Pt2SbN3 (P21)

This crystal was derived from PtN2 (Pa-3) by replacing 25% of the N by As in an ordered pattern, then replacing As by Sb.

The geometry is from r2SCAN (VASP, 520 eV cutoff) under symmetry constraints. Values from PBEsol (VASP) and the machine-learned potential PET-MAD-S 1.6 follow a separate relaxation.

Computing times, on virtual CPUs of a shared Intel Xeon server
Method | k-points | One run
r2SCAN (VASP) | 7×6×7 | not given
r2SCAN (GPAW) | 7×6×7 | 14 min on 8 CPUs
PBEsol (VASP) | 7×6×7 | not given
HSE06 (VASP) | 6×6×6 | not given
PET-MAD-S 1.6 | n/a | under 1 s on 1 CPU
One run is the wall time to compute the 12-atom cell from scratch, at fixed geometry with those k-points, plus any analysis of its bands, orbitals and charges, which differs between methods. HSE06 (VASP) takes its exact exchange from every second k-point along each axis.

The cell's proportions changed by 29% as it relaxed. The density of states is a broadened average over interpolated bands, and can be 20% or more from the value at the Fermi level itself.

data_Pt2SbN3
_symmetry_space_group_name_H-M 'P21'
_symmetry_Int_Tables_number 4
_cell_length_a 5.858
_cell_length_b 5.072
_cell_length_c 6.077
_cell_angle_alpha 90
_cell_angle_beta 99.6
_cell_angle_gamma 90
loop_
_atom_site_label
_atom_site_fract_x
_atom_site_fract_y
_atom_site_fract_z
Sb1 0.3671 0.5785 0.3425
N1 0.5774 0.4077 0.1291
N2 0.147 0.4136 0.7721
N3 0.9817 0.0961 0.2276
Pt1 0.922 0.4864 0.2257
Pt2 0.5015 0.0177 0.2182

Method | Formation energy (eV/atom) | Volume per atom (Å³) | Bulk modulus (GPa) | Density of states within 0.4 eV of E_F (states/eV per atom)
r2SCAN | 0.435 | 14.84 | n/a | 0.20
PBEsol | 0.406 | 14.52 | n/a | 0.25
PET-MAD-S 1.6 | 0.442 | 15.14 | 93 | n/a

It has no band gap in r2SCAN, and the states at the Fermi level are mainly Pt d and N p.

At 0 K, PET-MAD-S 1.6 finds it unstable, with imaginary vibration in a supercell of 24 atoms (down to 54i cm⁻¹). In r2SCAN it is unstable against its elements.